Relaxed structures: Ga4PAs3

Hydrostatic pressure was applied to Ga4PAs3. The atoms and the lattice relaxed at each pressure.

Ga4PAs3 (Pm), relaxed in PBEsol+D3 (GPAW):
{"group": "Pm", "cell": {"a": 6.52, "b": 3.951, "c": 6.839, "beta": 90.0}, "sites": [["As", "1a", 0.8724, 0, 0.836], ["As", "1b", 0.3729, 0.5, 0.6659], ["As", "1b", 0.8742, 0.5, 0.3303], ["Ga", "1a", 0.0104, 0, 0.1668], ["Ga", "1a", 0.4964, 0, 0.8403], ["Ga", "1b", 0.4971, 0.5, 0.3266], ["Ga", "1b", 0.9972, 0.5, 0.6662], ["P", "1a", 0.3754, 0, 0.1677]]}

Ga4PAs3 (Pm), at 0.5 GPa, relaxed in PBEsol (VASP):
{"group": "Pm", "cell": {"a": 6.494, "b": 3.941, "c": 6.823, "beta": 90.0}, "sites": [["As", "1a", 0.8725, 0, 0.8361], ["As", "1b", 0.3732, 0.5, 0.6659], ["As", "1b", 0.8746, 0.5, 0.3302], ["Ga", "1a", 0.011, 0, 0.1668], ["Ga", "1a", 0.4959, 0, 0.8411], ["Ga", "1b", 0.4965, 0.5, 0.3259], ["Ga", "1b", 0.9968, 0.5, 0.6663], ["P", "1a", 0.3755, 0, 0.1677]]}

Ga4PAs3 (Pm), at 0.5 GPa, relaxed in PBEsol+D3 (GPAW):
{"group": "Pm", "cell": {"a": 6.507, "b": 3.942, "c": 6.824, "beta": 90.0}, "sites": [["As", "1a", 0.8723, 0, 0.836], ["As", "1b", 0.3728, 0.5, 0.6659], ["As", "1b", 0.8741, 0.5, 0.3303], ["Ga", "1a", 0.0105, 0, 0.1668], ["Ga", "1a", 0.4965, 0, 0.8403], ["Ga", "1b", 0.4972, 0.5, 0.3266], ["Ga", "1b", 0.9972, 0.5, 0.6662], ["P", "1a", 0.3754, 0, 0.1678]]}

Ga4PAs3 (Pm), at 1 GPa, relaxed in PBEsol (VASP):
{"group": "Pm", "cell": {"a": 6.481, "b": 3.933, "c": 6.807, "beta": 90.0}, "sites": [["As", "1a", 0.8725, 0, 0.8361], ["As", "1b", 0.3731, 0.5, 0.6659], ["As", "1b", 0.8745, 0.5, 0.3302], ["Ga", "1a", 0.0111, 0, 0.1668], ["Ga", "1a", 0.4959, 0, 0.8411], ["Ga", "1b", 0.4965, 0.5, 0.3259], ["Ga", "1b", 0.9968, 0.5, 0.6662], ["P", "1a", 0.3755, 0, 0.1677]]}

Ga4PAs3 (Pm), at 1 GPa, relaxed in PBEsol+D3 (GPAW):
{"group": "Pm", "cell": {"a": 6.495, "b": 3.934, "c": 6.81, "beta": 90.0}, "sites": [["As", "1a", 0.8722, 0, 0.836], ["As", "1b", 0.3728, 0.5, 0.6659], ["As", "1b", 0.874, 0.5, 0.3303], ["Ga", "1a", 0.0106, 0, 0.1668], ["Ga", "1a", 0.4965, 0, 0.8403], ["Ga", "1b", 0.4972, 0.5, 0.3266], ["Ga", "1b", 0.9972, 0.5, 0.6662], ["P", "1a", 0.3754, 0, 0.1678]]}

Ga4PAs3 (Pm), at 1.5 GPa, relaxed in PBEsol (VASP):
{"group": "Pm", "cell": {"a": 6.467, "b": 3.924, "c": 6.793, "beta": 90.0}, "sites": [["As", "1a", 0.8725, 0, 0.8361], ["As", "1b", 0.3731, 0.5, 0.6659], ["As", "1b", 0.8744, 0.5, 0.3302], ["Ga", "1a", 0.0112, 0, 0.1668], ["Ga", "1a", 0.4959, 0, 0.8411], ["Ga", "1b", 0.4965, 0.5, 0.3259], ["Ga", "1b", 0.9969, 0.5, 0.6662], ["P", "1a", 0.3755, 0, 0.1678]]}

Ga4PAs3 (Pm), at 1.5 GPa, relaxed in PBEsol+D3 (GPAW):
{"group": "Pm", "cell": {"a": 6.483, "b": 3.926, "c": 6.796, "beta": 90.01}, "sites": [["As", "1a", 0.8722, 0, 0.836], ["As", "1b", 0.3728, 0.5, 0.6659], ["As", "1b", 0.874, 0.5, 0.3303], ["Ga", "1a", 0.0107, 0, 0.1669], ["Ga", "1a", 0.4965, 0, 0.8403], ["Ga", "1b", 0.4972, 0.5, 0.3266], ["Ga", "1b", 0.9972, 0.5, 0.6662], ["P", "1a", 0.3754, 0, 0.1678]]}

Ga4PAs3 (Pm), at 2 GPa, relaxed in PBEsol (VASP):
{"group": "Pm", "cell": {"a": 6.455, "b": 3.916, "c": 6.778, "beta": 90.0}, "sites": [["As", "1a", 0.8724, 0, 0.8361], ["As", "1b", 0.3731, 0.5, 0.6659], ["As", "1b", 0.8744, 0.5, 0.3302], ["Ga", "1a", 0.0113, 0, 0.1668], ["Ga", "1a", 0.4958, 0, 0.8411], ["Ga", "1b", 0.4966, 0.5, 0.3259], ["Ga", "1b", 0.9969, 0.5, 0.6662], ["P", "1a", 0.3755, 0, 0.1678]]}

Ga4PAs3 (Pm), at 2 GPa, relaxed in PBEsol+D3 (GPAW):
{"group": "Pm", "cell": {"a": 6.471, "b": 3.918, "c": 6.782, "beta": 90.01}, "sites": [["As", "1a", 0.8721, 0, 0.836], ["As", "1b", 0.3728, 0.5, 0.6658], ["As", "1b", 0.8739, 0.5, 0.3302], ["Ga", "1a", 0.0107, 0, 0.1669], ["Ga", "1a", 0.4965, 0, 0.8403], ["Ga", "1b", 0.4973, 0.5, 0.3266], ["Ga", "1b", 0.9973, 0.5, 0.6662], ["P", "1a", 0.3754, 0, 0.1679]]}
